Relaxed structures: TaO2F

In TaO2F, every F atom was replaced by H, Cl or Br. Each began in the structure of TaO2F, and the atoms and the lattice relaxed within its symmetry.

TaO2H (P4/mmm), unstable to distortion according to a learned potential, relaxed in r2SCAN (VASP):
{"group": "P4/mmm", "cell": {"a": 3.86, "c": 3.775}, "sites": [["H", "1b", 0, 0, 0.5], ["O", "2f", 0, 0.5, 0], ["Ta", "1a", 0, 0, 0]]}

TaO2H (P4/mmm), unstable to distortion according to a learned potential, relaxed in PBEsol (GPAW):
{"group": "P4/mmm", "cell": {"a": 3.862, "c": 3.791}, "sites": [["H", "1b", 0, 0, 0.5], ["O", "2f", 0, 0.5, 0], ["Ta", "1a", 0, 0, 0]]}

TaO2Cl (P4/mmm), unstable to distortion according to a learned potential, relaxed in r2SCAN (VASP):
{"group": "P4/mmm", "cell": {"a": 3.858, "c": 4.976}, "sites": [["Cl", "1b", 0, 0, 0.5], ["O", "2f", 0, 0.5, 0], ["Ta", "1a", 0, 0, 0]]}

TaO2Cl (P4/mmm), unstable to distortion according to a learned potential, relaxed in PBEsol (GPAW):
{"group": "P4/mmm", "cell": {"a": 3.864, "c": 4.937}, "sites": [["Cl", "1b", 0, 0, 0.5], ["O", "2f", 0, 0.5, 0], ["Ta", "1a", 0, 0, 0]]}

TaO2Br (P4/mmm), unstable to distortion according to a learned potential, relaxed in r2SCAN (VASP):
{"group": "P4/mmm", "cell": {"a": 3.86, "c": 5.275}, "sites": [["Br", "1b", 0, 0, 0.5], ["O", "2f", 0, 0.5, 0], ["Ta", "1a", 0, 0, 0]]}

TaO2Br (P4/mmm), unstable to distortion according to a learned potential, relaxed in PBEsol (GPAW):
{"group": "P4/mmm", "cell": {"a": 3.865, "c": 5.235}, "sites": [["Br", "1b", 0, 0, 0.5], ["O", "2f", 0, 0.5, 0], ["Ta", "1a", 0, 0, 0]]}

TaO2H (P4/mmm), held on the lattice of TaO2F, relaxed in r2SCAN (VASP):
{"group": "P4/mmm", "cell": {"a": 3.861, "c": 4.071}, "sites": [["H", "1b", 0, 0, 0.5], ["O", "2f", 0, 0.5, 0], ["Ta", "1a", 0, 0, 0]]}

TaO2H (P4/mmm), held on the lattice of TaO2F, relaxed in PBEsol (GPAW):
{"group": "P4/mmm", "cell": {"a": 3.863, "c": 4.06}, "sites": [["H", "1b", 0, 0, 0.5], ["O", "2f", 0, 0.5, 0], ["Ta", "1a", 0, 0, 0]]}
